MgScRuCu (F-43m)

This crystal was modelled from MgScIrCu (F-43m) by replacing Ir by Ru.

Structure relaxed by r2SCAN in our DFT code. Relaxed separately: the hybrid HSE06 (our DFT code).

Computing times, on virtual CPUs of a shared Intel Xeon server
Method | k-points | One run
r2SCAN (our DFT code) | 11×11×11 | 52 s on 1 CPU
revTPSS (VASP) | 11×11×11 | not given
HSE12s (our DFT code) | 9×9×9 | 89 s on 4 CPUs
HSE06 (our DFT code) | 9×9×9 | 86 s on 4 CPUs
One run is the wall time to compute the 4-atom cell from scratch, at fixed geometry with those k-points, plus any analysis of its bands, orbitals and charges, which differs between methods.

The plasma energy is the unscreened one, from the bands' slopes on the Fermi surface, which was sampled on a fine grid of its own, and not on the k-mesh. It is not the plasmon's energy, which is shifted by transitions between bands. Among metals that have been measured, Drude fits to optical data mostly come within 10% of such values for simple and noble metals. They are up to about 40% lower for transition metals and their compounds, and lower still for strongly correlated ones. The resistivity is only the part that phonons cause in a perfect, ordered crystal, by the Boltzmann equation with harmonic phonons and no thermal expansion. In tests, half of 74 compounds measured 1.1 to 2 times r2SCAN's value, or 1.2 to 2.1 times PBEsol's, in part from their defects. A quarter measured more, carbides often several times as much, and a few about a third less than was computed. HSE06 tends to make a metal's bands too wide and its moments too large, so a GGA is often nearer to measurement.

data_MgScRuCu
_symmetry_space_group_name_H-M 'F-43m'
_symmetry_Int_Tables_number 216
_cell_length_a 6.309
_cell_length_b 6.309
_cell_length_c 6.309
_cell_angle_alpha 90
_cell_angle_beta 90
_cell_angle_gamma 90
loop_
_atom_site_label
_atom_site_fract_x
_atom_site_fract_y
_atom_site_fract_z
Mg1 0 0 0.5
Sc1 0 0 0
Cu1 0.25 0.25 0.75
Ru1 0.25 0.25 0.25

Property | r2SCAN | HSE06
Formation energy (eV/atom) | −0.243 | −0.293
Volume per atom (Å³) | 15.69 | 15.82
Resistivity from phonons at 300 K (mean over directions), in μΩ cm | 12.8 | n/a
Drude plasma energy (mean over directions), in eV | 3.21 | n/a

It has no band gap in r2SCAN. It has none in HSE12s or HSE06 either.

At 0 K, r2SCAN finds no imaginary vibration in a supercell of 256 atoms.